Relaxed structures: Ba2ZnN2

The amount of C in strained Ba2ZnN2 was varied, by putting it in place of one N atom in cells of 25 and 10 atoms. In each cell the atoms and the lattice normal to the strained plane relaxed.

Ba2ZnN2 (Immm), under -1% of biaxial strain in the (100) plane, relaxed in PBEsol (Quantum ESPRESSO):
{"group": "Immm", "cell": {"a": 4.082, "b": 4.171, "c": 12.686}, "sites": [["Ba", "4i", 0, 0, 0.346], ["N", "4i", 0, 0, 0.1428], ["Zn", "2a", 0, 0, 0]]}

Ba2ZnN2 (Immm), under -1% of biaxial strain in the (100) plane, relaxed in PBE+D3 (SIESTA):
{"group": "Immm", "cell": {"a": 4.082, "b": 4.217, "c": 12.686}, "sites": [["Ba", "4i", 0, 0, 0.3471], ["N", "4i", 0, 0, 0.1447], ["Zn", "2a", 0, 0, 0]]}

C substituting for N in Ba2ZnN2 (Immm), under -1% of biaxial strain in the (100) plane, 10% C, spin-polarized, relaxed in PBEsol (Quantum ESPRESSO):
25
Lattice="6.3428 6.1108 2.0528 6.3428 -6.1108 -2.0528 6.3428 2.0784 -6.2749" pbc="T T T"
Ba 10.713 -1.996 -6.247
Ba 8.263 0.031 -4.191
N 10.848 -0.021 -4.211
Zn 12.659 0 -4.173
N 14.465 0.025 -4.179
Ba 8.287 4.11 -4.208
N 10.863 4.115 -4.162
Zn 12.672 4.128 -4.187
N 14.481 4.102 -4.216
Ba 8.263 -4.063 -4.137
Ba 10.701 2.077 -2.156
N 4.521 -2.036 -2.113
Zn 6.329 -2.049 -2.088
N 8.138 -2.024 -2.059
Ba 10.713 -2.037 -2.081
N 4.505 2.1 -2.064
Zn 6.316 2.078 -2.102
N 8.122 2.054 -2.095
Ba 10.701 6.112 -2.066
Zn 0.15 0 0
N 1.968 0 0
Ba 4.466 0 0
Ba 8.23 0 0
C 10.992 0 0
Ba 8.287 4.079 -0.015

C substituting for N in Ba2ZnN2 (Immm), under -1% of biaxial strain in the (100) plane, 10% C, spin-polarized, relaxed in PBE+D3 (SIESTA):
25
Lattice="6.3428 6.1141 2.0889 6.3428 -6.1141 -2.0889 6.3428 2.0683 -6.3522" pbc="T T T"
Ba 10.725 -2.001 -6.322
N 10.829 -0.022 -4.262
Ba 8.271 4.105 -4.254
N 14.503 4.095 -4.259
Ba 8.254 -4.074 -4.202
Ba 8.254 0.028 -4.24
Zn 12.664 -0.009 -4.217
N 14.495 0.017 -4.23
N 10.837 4.122 -4.218
Zn 12.67 4.134 -4.234
Ba 10.719 2.072 -2.181
N 4.494 -2.054 -2.134
Zn 6.327 -2.066 -2.118
N 8.16 -2.027 -2.093
Ba 10.725 -2.044 -2.119
N 4.486 2.09 -2.091
Zn 6.321 2.077 -2.135
N 8.153 2.051 -2.122
Ba 10.719 6.11 -2.082
Zn 0.14 0 0
N 1.981 0 0
Ba 4.473 0 0
Ba 8.218 0 0
C 10.964 0 0
Ba 8.271 4.077 -0.01
